Crystal record: Ni4GaSn2Sb (I4/mmm)

Ni4GaSn2Sb was built from Au4InSn2Sb (I4/mmm) by replacing Au by Ag, then replacing Ag by Ni, then replacing In by Ga.

r2SCAN: meta-GGA DFT (our DFT code), gave the structure
HSE06: hybrid DFT (our DFT code), relaxed for itself
PBEsol: plane-wave DFT (our DFT code), relaxed for itself
PET-OMat-S: machine-learned potential, relaxed for itself

Computing times, on virtual CPUs of a shared AMD EPYC server
Method | k-points | One run
r2SCAN (our DFT code) | 10×10×10 | 1.9 min on 1 CPU
r2SCAN (VASP) | 10×10×10 | not given
PBEsol (our DFT code) | 10×10×10 | 77 s on 1 CPU
r2SCAN+rVV10 (our DFT code) | 10×10×10 | 77 s on 1 CPU
HSE06 (our DFT code) | 8×8×8 | 51 s on 12 CPUs
HISS (our DFT code) | 8×8×8 | 51 s on 12 CPUs
PET-OMat-S | n/a | 2.8 s on 1 CPU
PBEsol+DMFT (w2dynamics) | 8×8×8 | not given
One run is the wall time to compute the 8-atom cell from scratch, at fixed geometry with those k-points, plus any analysis of its bands, orbitals and charges, which differs between methods. DMFT's k-points and times are for primitive cells, which can have fewer atoms, and one run covers its bands and all the iterations of its loop.

A machine-learned potential finds that this structure, once disturbed, distorts and gains at least 220 meV per atom. The properties listed below are for a state with no moment on Ni. HSE06 tends to make a metal's bands too wide and its moments too large, so a GGA is often nearer to measurement. The density of states is a broadened average over interpolated bands, and can be 20% or more from the value at the Fermi level itself. A review of the runs doubts the density of states from HSE06 (our DFT code) and HISS (our DFT code), as the k-mesh, or the interpolation on it, may be too coarse.

The crystal is tetragonal (I4/mmm). Its primitive cell in fractional coordinates:
a, b, c = 6.311, 6.311, 6.311 Å; α, β, γ = 132.13°, 132.13°, 70.02°
Ga 0 0 0
Sn 0.75 0.25 0.5
Sn 0.25 0.75 0.5
Sb 0.5 0.5 0
Ni 0.5 0 0.5
Ni 0 0.5 0.5
Ni 0.2307 0.2307 0
Ni 0.7693 0.7693 0

At 0 K, PBEsol finds it unstable, with imaginary vibration at the zone centre (down to 131i cm⁻¹). In r2SCAN it is unstable against its elements.

Property | r2SCAN | HSE06 | PBEsol | PET-OMat-S
Formation energy (eV/atom) | 0.150 | 0.060 | 0.062 | 0.070
Volume per atom (Å³) | 16.94 | 16.88 | 16.61 | 17.28
Density of states at E_F (states/eV per atom) | 0.64 | 0.53 | 0.64 | n/a
Highest phonon at Γ (cm⁻¹) | n/a | n/a | 228 | 228

It has no band gap in r2SCAN. It has none in HSE06 or HISS either. SOGGA11 in the program VASP disagrees on the formation energy, giving −0.068 eV/atom. Dynamical mean-field theory (PBEsol+DMFT in w2dynamics; U = 8.5 eV and J = 0.93 eV on Ni d; a static U of 2 eV on Sb p) describes the paramagnet at 600 K. Such results depend on U and J, and some true Mott insulators stay metals. The paramagnet is a Fermi liquid. It has a mass enhancement of 1.2 and no large unscreened d moment.